Relaxed structures: AlGaN2

One point defect at a time was put into AlGaN2: N vacancy; Ga vacancy; Al-on-Ga antisite. The perfect cell has 28 atoms. Its lattice was held, and the atoms relaxed.

A neutral N vacancy in AlGaN2 (R-3m), 28-atom cell, relaxed in PBE (VASP):
27
Lattice="2.951 -3.4075 -4.8216 4.4264 0.8519 4.8216 -1.4755 -4.2593 4.8216" pbc="T T T"
N 2.948 -3.408 -1.147
Al 2.981 -5.114 -0.004
Al 1.456 -2.582 -0.003
Al 4.409 -2.526 -0.005
N 2.96 -6.832 1.149
N 1.482 -4.277 1.148
N -0.021 -1.698 1.146
N 2.927 -1.709 1.149
N 5.905 -1.683 1.149
N 4.435 -4.251 1.153
Ga 4.511 -6.018 2.334
Ga -0.069 -3.447 2.342
Ga 4.423 -0.781 2.35
Ga 1.487 -5.97 2.41
Ga 2.948 -3.414 2.449
Ga 5.9 -3.396 2.41
Ga 1.462 -0.861 2.411
N -0.021 -5.139 3.692
N 5.929 -5.111 3.693
N 1.51 -2.564 3.744
N 4.397 -2.583 3.744
N 2.927 0.029 3.698
N 2.932 -5.07 3.751
Al 1.382 -4.305 4.76
Al 4.504 -4.316 4.758
Al 2.956 -1.607 4.762
Al 2.948 -3.407 9.627

A neutral Ga vacancy in AlGaN2 (R-3m), 28-atom cell, spin-polarized, relaxed in PBE (VASP):
{"group": "R-3", "cell": {"a": 7.807, "c": 14.465}, "sites": [["Al", "3a", 0, 0, 0], ["Al", "18f", 0.0483, 0.2313, 0.6619], ["Ga", "18f", 0.0545, 0.2492, 0.1675], ["N", "6c", 0, 0, 0.2544], ["N", "18f", 0.0431, 0.2347, 0.9196], ["N", "18f", 0.0501, 0.2518, 0.4084]]}

A neutral Al-on-Ga antisite in AlGaN2 (R-3m), 28-atom cell, relaxed in PBE (VASP):
{"group": "R-3", "cell": {"a": 7.807, "c": 14.465}, "sites": [["Al", "3a", 0, 0, 0], ["Al", "3b", 0, 0, 0.5], ["Al", "18f", 0.0462, 0.2376, 0.6667], ["Ga", "18f", 0.0483, 0.239, 0.1664], ["N", "6c", 0, 0, 0.2535], ["N", "18f", 0.0472, 0.2336, 0.4143], ["N", "18f", 0.049, 0.239, 0.9209]]}
